Relaxed structures from a DFT study of Si on Ga's site in GaSb (F-43m)

They can include metastable forms and reference structures, such as a clean host or a free molecule. Learned potentials proposed many of the starting structures, and made any amorphous part.

A periodic cell (Ga26Sb27Si, charge -2, net moment 1 μB), relaxed in HSE06:
54
Lattice="9.157 0 -9.157 0 9.157 -9.157 9.157 9.157 0" pbc="T T T"
Ga 12.073 12.095 -18.236
Ga 15.2 15.207 -18.208
Sb 10.387 10.422 -17.085
Sb 13.65 13.649 -16.778
Sb 16.765 16.804 -16.771
Ga 12.116 9.33 -15.356
Ga 9.237 12.1 -15.397
Ga 12.216 15.245 -15.254
Ga 9.151 6.138 -15.239
Ga 15.237 12.212 -15.221
Sb 10.713 7.694 -13.759
Sb 7.645 10.738 -13.754
Sb 10.694 13.652 -13.818
Sb 13.766 10.637 -13.702
Sb 16.801 13.731 -13.707
Sb 13.743 16.803 -13.726
Ga 9.267 15.209 -12.268
Ga 9.178 3.04 -12.161
Ga 6.12 6.117 -12.193
Ga 12.234 6.191 -12.18
Ga 9.159 9.187 -12.225
Ga 12.249 12.214 -12.232
Ga 6.138 12.258 -12.176
Ga 15.41 9.275 -12.063
Sb 10.729 4.605 -10.674
Sb 7.645 7.661 -10.669
Sb 4.563 10.737 -10.668
Sb 10.69 10.716 -10.684
Sb 13.763 13.733 -10.668
Sb 7.655 13.819 -10.66
Sb 10.699 16.807 -10.699
Sb 13.799 7.676 -10.634
Sb 17.048 10.639 -10.421
Ga 3.074 6.137 -9.16
Ga 6.09 9.185 -9.153
Ga 9.158 12.242 -9.154
Ga 6.148 3.038 -9.138
Ga 9.164 6.097 -9.148
Ga 12.213 9.175 -9.147
Sb 7.638 4.602 -7.586
Sb 10.688 7.645 -7.623
Sb 4.556 7.693 -7.599
Sb 7.631 10.714 -7.621
Sb 13.719 10.736 -7.616
Sb 10.685 13.785 -7.626
Ga 6.085 0.031 -6.089
Ga 3.069 3.121 -6.085
Ga 6.134 6.187 -6.079
Ga 9.167 9.174 -6.095
Sb 4.603 4.65 -4.552
Sb 10.697 10.735 -4.589
Sb 7.679 7.672 -4.514
Ga 3.069 0.03 -3.067
Si 8.185 7.966 -0.972

A periodic cell (Ga26Sb27Si, charge +1), relaxed in DD-RSH-CAM:
54
Lattice="9.157 0 -9.157 0 9.157 -9.157 9.157 9.157 0" pbc="T T T"
Sb 10.663 10.664 -16.804
Sb 13.739 13.743 -16.781
Sb 16.813 16.809 -16.814
Sb 10.685 7.634 -13.722
Sb 7.635 10.683 -13.725
Sb 13.737 10.699 -13.733
Sb 10.691 13.742 -13.732
Sb 16.782 13.743 -13.736
Sb 13.736 16.795 -13.735
Ga 6.105 6.112 -12.207
Ga 9.159 9.156 -12.199
Ga 12.206 12.209 -12.2
Sb 10.678 4.59 -10.68
Sb 7.629 7.635 -10.683
Sb 13.723 7.632 -10.685
Sb 4.586 10.683 -10.676
Sb 10.683 10.686 -10.681
Sb 16.807 10.659 -10.665
Sb 7.631 13.723 -10.684
Sb 13.733 13.743 -10.686
Sb 10.657 16.81 -10.657
Si 9.158 0.002 -9.155
Ga 9.156 6.116 -9.157
Ga 6.113 9.157 -9.154
Ga 12.201 9.154 -9.158
Ga 9.158 12.201 -9.155
Ga 6.104 3.054 -9.133
Ga 3.056 6.103 -9.125
Sb 7.633 4.59 -7.635
Sb 4.591 7.635 -7.627
Sb 10.683 7.633 -7.63
Sb 7.632 10.685 -7.63
Sb 13.727 10.681 -7.636
Sb 10.683 13.725 -7.629
Ga 6.108 0.026 -6.106
Ga 3.057 3.048 -6.101
Ga 9.131 3.058 -6.099
Ga 0.03 6.102 -6.098
Ga 6.101 6.094 -6.101
Ga 12.21 6.113 -6.104
Ga 3.06 9.131 -6.095
Ga 9.156 9.154 -6.112
Ga 6.112 12.209 -6.109
Sb 4.577 4.574 -4.578
Sb 7.629 7.63 -4.591
Sb 10.678 10.682 -4.588
Ga 6.1 3.048 -3.054
Ga 0.025 3.055 -3.054
Ga 3.055 6.094 -3.055
Ga 9.129 6.1 -3.055
Ga 6.099 9.126 -3.059
Ga 3.052 0.027 -3.05
Ga 3.054 3.058 -0.022
Ga 6.103 6.1 -0.03

A periodic cell (Ga26Sb27Si, net moment 1 μB), relaxed in DD-RSH-CAM:
54
Lattice="9.157 0 -9.157 0 9.157 -9.157 9.157 9.157 0" pbc="T T T"
Ga 15.263 15.267 -18.288
Sb 10.612 10.63 -16.846
Sb 13.717 13.719 -16.788
Sb 16.747 16.831 -16.723
Ga 15.258 12.208 -15.256
Ga 12.208 15.249 -15.253
Ga 18.301 15.261 -15.25
Sb 10.675 7.628 -13.728
Sb 7.617 10.684 -13.727
Sb 13.727 10.678 -13.734
Sb 10.673 13.724 -13.74
Sb 16.787 13.724 -13.719
Sb 13.733 16.768 -13.727
Ga 6.106 6.099 -12.201
Ga 12.213 6.106 -12.204
Ga 3.084 9.156 -12.238
Ga 9.152 9.16 -12.204
Ga 15.272 9.151 -12.19
Ga 6.11 12.218 -12.198
Ga 12.207 12.21 -12.205
Ga 9.177 15.274 -12.192
Sb 10.68 4.587 -10.679
Sb 7.628 7.635 -10.679
Sb 13.737 7.631 -10.668
Sb 4.581 10.685 -10.69
Sb 10.68 10.687 -10.678
Sb 13.741 13.729 -10.678
Sb 7.633 13.756 -10.673
Sb 10.742 16.835 -10.704
Sb 16.821 10.673 -10.63
Ga 3.058 6.106 -9.159
Ga 9.156 6.112 -9.151
Ga 6.103 9.162 -9.155
Ga 9.154 12.213 -9.153
Si 9.121 18.217 -9.177
Ga 6.103 3.047 -9.132
Ga 12.204 9.157 -9.149
Sb 7.627 4.59 -7.625
Sb 4.58 7.631 -7.629
Sb 10.685 7.63 -7.62
Sb 7.631 10.687 -7.625
Sb 13.728 10.683 -7.619
Sb 10.677 13.751 -7.63
Ga 6.062 0 -6.063
Ga 9.132 3.032 -6.114
Ga 3.045 3.059 -6.105
Ga 6.105 6.11 -6.093
Ga 3.03 9.143 -6.119
Ga 9.158 9.158 -6.098
Sb 4.577 4.58 -4.575
Sb 7.639 7.632 -4.565
Sb 10.689 10.684 -4.575
Ga 0.014 3.039 -3.04
Ga 3.031 3.025 -0.017

A periodic cell (Ga26Sb27Si, charge -1), relaxed in DD-RSH-CAM:
54
Lattice="9.157 0 -9.157 0 9.157 -9.157 9.157 9.157 0" pbc="T T T"
Ga 12.09 12.085 -18.211
Ga 15.212 15.233 -18.24
Sb 10.361 10.418 -17.108
Sb 13.662 13.674 -16.786
Sb 16.755 16.8 -16.749
Ga 12.075 9.294 -15.398
Ga 9.263 12.092 -15.378
Ga 9.17 6.122 -15.233
Ga 6.118 9.206 -15.197
Ga 15.249 12.227 -15.246
Ga 12.231 15.254 -15.242
Sb 13.682 10.688 -13.789
Sb 10.686 13.683 -13.803
Sb 10.715 7.682 -13.747
Sb 7.672 10.747 -13.717
Sb 16.805 13.72 -13.705
Sb 13.762 16.791 -13.704
Ga 9.234 15.242 -12.25
Ga 6.137 6.104 -12.177
Ga 12.23 6.161 -12.185
Ga 3.113 9.204 -12.189
Ga 9.168 9.169 -12.206
Ga 15.261 9.279 -12.211
Ga 12.226 12.229 -12.223
Ga 6.142 12.261 -12.173
Sb 7.656 7.646 -10.659
Sb 13.786 7.679 -10.662
Sb 10.699 10.707 -10.678
Sb 13.765 13.723 -10.664
Sb 7.662 13.808 -10.652
Sb 10.718 16.809 -10.698
Sb 10.739 4.593 -10.649
Sb 4.6 10.745 -10.643
Sb 16.879 10.667 -10.586
Ga 9.163 12.225 -9.152
Ga 6.143 3.06 -9.101
Ga 3.082 6.122 -9.14
Ga 9.173 6.095 -9.139
Ga 6.111 9.168 -9.146
Ga 12.219 9.169 -9.145
Sb 7.664 4.593 -7.572
Sb 10.701 7.638 -7.615
Sb 4.569 7.683 -7.597
Sb 7.639 10.706 -7.615
Sb 13.738 10.698 -7.601
Sb 10.693 13.758 -7.62
Ga 3.076 3.095 -6.08
Ga 6.13 6.161 -6.08
Ga 9.173 9.169 -6.095
Sb 4.604 4.626 -4.552
Sb 10.713 10.698 -4.572
Sb 7.655 7.681 -4.527
Ga 0.053 3.057 -3.01
Si 8.21 8.123 -0.938

A periodic cell (Ga26Sb27Si, charge -3), relaxed in DD-RSH-CAM:
54
Lattice="9.157 0 -9.157 0 9.157 -9.157 9.157 9.157 0" pbc="T T T"
Ga 15.322 15.346 -18.146
Sb 17.032 17.064 -17.057
Sb 10.381 10.41 -16.917
Sb 13.648 13.688 -16.89
Ga 18.188 15.392 -15.35
Ga 15.402 18.297 -15.4
Ga 12.136 9.222 -15.29
Ga 9.171 12.126 -15.254
Ga 15.198 12.266 -15.269
Ga 12.204 15.205 -15.285
Sb 13.874 16.732 -13.907
Sb 16.761 13.795 -13.768
Sb 10.665 7.623 -13.738
Sb 7.583 10.713 -13.684
Sb 13.737 10.681 -13.727
Sb 10.655 13.72 -13.731
Ga 12.367 18.171 -12.33
Ga 12.189 6.122 -12.163
Ga 9.151 9.169 -12.205
Ga 15.292 9.193 -12.156
Ga 12.218 12.226 -12.191
Ga 9.143 15.262 -12.19
Ga 15.242 15.255 -12.191
Ga 6.076 12.215 -12.118
Ga 18.114 12.207 -12.125
Sb 10.626 4.573 -10.678
Sb 7.624 7.634 -10.659
Sb 4.506 10.64 -10.666
Sb 10.678 10.697 -10.655
Sb 10.784 16.749 -10.743
Sb 13.758 7.628 -10.642
Sb 13.75 13.722 -10.621
Sb 7.605 13.779 -10.626
Sb 16.901 10.489 -10.479
Ga 11.986 2.872 -9.117
Ga 3.068 6.093 -9.097
Ga 9.138 6.094 -9.111
Ga 6.095 9.174 -9.13
Ga 12.236 9.18 -9.124
Ga 15.272 12.147 -9.131
Ga 9.161 12.249 -9.12
Sb 7.622 4.559 -7.577
Sb 10.678 7.648 -7.606
Sb 4.582 7.659 -7.574
Sb 7.626 10.71 -7.585
Sb 13.695 10.74 -7.55
Sb 10.668 13.769 -7.554
Ga 6.072 6.07 -6.069
Ga 9.158 9.167 -6.046
Ga 12.087 12.153 -5.996
Sb 7.599 7.627 -4.563
Sb 4.537 4.56 -4.534
Sb 10.608 10.625 -4.372
Si 1.182 0.897 -1.362

A periodic cell (Ga26Sb27Si, charge -2, net moment 1 μB), relaxed in DD-RSH-CAM:
54
Lattice="9.157 0 -9.157 0 9.157 -9.157 9.157 9.157 0" pbc="T T T"
Ga 12.067 12.084 -18.241
Ga 15.196 15.204 -18.202
Sb 10.367 10.403 -17.104
Sb 13.639 13.642 -16.776
Sb 16.772 16.811 -16.774
Ga 12.11 9.331 -15.363
Ga 9.232 12.088 -15.403
Ga 12.22 15.25 -15.251
Ga 9.155 6.139 -15.237
Ga 15.238 12.216 -15.221
Sb 10.715 7.694 -13.752
Sb 10.697 13.645 -13.829
Sb 13.763 10.638 -13.705
Sb 7.641 10.742 -13.744
Sb 16.803 13.733 -13.706
Sb 13.747 16.806 -13.722
Ga 9.273 15.206 -12.272
Ga 9.179 3.039 -12.158
Ga 6.121 6.118 -12.192
Ga 12.239 6.191 -12.177
Ga 9.156 9.187 -12.224
Ga 12.249 12.217 -12.23
Ga 6.141 12.27 -12.173
Ga 15.407 9.276 -12.066
Sb 10.729 4.608 -10.673
Sb 7.645 7.661 -10.67
Sb 4.573 10.741 -10.672
Sb 10.69 10.718 -10.687
Sb 13.764 13.735 -10.666
Sb 7.662 13.825 -10.653
Sb 10.696 16.814 -10.692
Sb 13.8 7.68 -10.628
Sb 17.056 10.626 -10.413
Ga 3.076 6.138 -9.156
Ga 6.092 9.185 -9.156
Ga 9.157 12.238 -9.155
Ga 6.151 3.036 -9.138
Ga 9.162 6.098 -9.15
Ga 12.208 9.177 -9.147
Sb 7.639 4.604 -7.586
Sb 10.688 7.642 -7.623
Sb 4.564 7.693 -7.597
Sb 7.627 10.716 -7.621
Sb 13.716 10.736 -7.617
Sb 10.681 13.784 -7.63
Ga 6.086 0.036 -6.087
Ga 3.068 3.124 -6.085
Ga 6.137 6.187 -6.074
Ga 9.167 9.176 -6.101
Sb 4.602 4.649 -4.552
Sb 10.695 10.735 -4.592
Sb 7.685 7.676 -4.513
Ga 3.072 0.035 -3.065
Si 8.18 7.948 -0.978
